Relaxed structures: Ba2TiSnO6

A uniaxial stress strained Ba2TiSnO6 along [001]. Positive strain is tensile. The atoms and the rest of the lattice relaxed, so that the only stress is the imposed one.

Ba2TiSnO6 (P4/mmm), -0.75% uniaxial strain along [001], relaxed in r2SCAN (VASP):
{"group": "P4/mmm", "cell": {"a": 4.082, "c": 8.053}, "sites": [["Ba", "2h", 0.5, 0.5, 0.2428], ["O", "2e", 0, 0.5, 0.5], ["O", "2f", 0, 0.5, 0], ["O", "2g", 0, 0, 0.2412], ["Sn", "1b", 0, 0, 0.5], ["Ti", "1a", 0, 0, 0]]}

Ba2TiSnO6 (P4/mmm), -0.75% uniaxial strain along [001], relaxed in PBEsol (VASP):
{"group": "P4/mmm", "cell": {"a": 4.064, "c": 8.015}, "sites": [["Ba", "2h", 0.5, 0.5, 0.2422], ["O", "2e", 0, 0.5, 0.5], ["O", "2f", 0, 0.5, 0], ["O", "2g", 0, 0, 0.2406], ["Sn", "1b", 0, 0, 0.5], ["Ti", "1a", 0, 0, 0]]}

Ba2TiSnO6 (P4/mmm), +0.75% uniaxial strain along [001], relaxed in r2SCAN (VASP):
{"group": "P4/mmm", "cell": {"a": 4.066, "c": 8.175}, "sites": [["Ba", "2h", 0.5, 0.5, 0.2426], ["O", "2e", 0, 0.5, 0.5], ["O", "2f", 0, 0.5, 0], ["O", "2g", 0, 0, 0.2409], ["Sn", "1b", 0, 0, 0.5], ["Ti", "1a", 0, 0, 0]]}

Ba2TiSnO6 (P4/mmm), +0.75% uniaxial strain along [001], relaxed in PBEsol (VASP):
{"group": "P4/mmm", "cell": {"a": 4.049, "c": 8.136}, "sites": [["Ba", "2h", 0.5, 0.5, 0.2419], ["O", "2e", 0, 0.5, 0.5], ["O", "2f", 0, 0.5, 0], ["O", "2g", 0, 0, 0.2402], ["Sn", "1b", 0, 0, 0.5], ["Ti", "1a", 0, 0, 0]]}

Ba2TiSnO6 (P4/mmm), +1.5% uniaxial strain along [001], relaxed in r2SCAN (VASP):
{"group": "P4/mmm", "cell": {"a": 4.059, "c": 8.236}, "sites": [["Ba", "2h", 0.5, 0.5, 0.2425], ["O", "2e", 0, 0.5, 0.5], ["O", "2f", 0, 0.5, 0], ["O", "2g", 0, 0, 0.2408], ["Sn", "1b", 0, 0, 0.5], ["Ti", "1a", 0, 0, 0]]}

Ba2TiSnO6 (P4/mmm), +1.5% uniaxial strain along [001], relaxed in PBEsol (VASP):
{"group": "P4/mmm", "cell": {"a": 4.042, "c": 8.197}, "sites": [["Ba", "2h", 0.5, 0.5, 0.2417], ["O", "2e", 0, 0.5, 0.5], ["O", "2f", 0, 0.5, 0], ["O", "2g", 0, 0, 0.24], ["Sn", "1b", 0, 0, 0.5], ["Ti", "1a", 0, 0, 0]]}

Ba2TiSnO6 (P4/mmm), +1.5% uniaxial strain along [001], other dimensions held, relaxed in r2SCAN (VASP):
{"group": "P4/mmm", "cell": {"a": 4.074, "c": 8.236}, "sites": [["Ba", "2h", 0.5, 0.5, 0.2424], ["O", "2e", 0, 0.5, 0.5], ["O", "2f", 0, 0.5, 0], ["O", "2g", 0, 0, 0.2408], ["Sn", "1b", 0, 0, 0.5], ["Ti", "1a", 0, 0, 0]]}

Ba2TiSnO6 (P4/mmm), +1.5% uniaxial strain along [001], other dimensions held, relaxed in PBEsol (VASP):
{"group": "P4/mmm", "cell": {"a": 4.056, "c": 8.197}, "sites": [["Ba", "2h", 0.5, 0.5, 0.2416], ["O", "2e", 0, 0.5, 0.5], ["O", "2f", 0, 0.5, 0], ["O", "2g", 0, 0, 0.24], ["Sn", "1b", 0, 0, 0.5], ["Ti", "1a", 0, 0, 0]]}
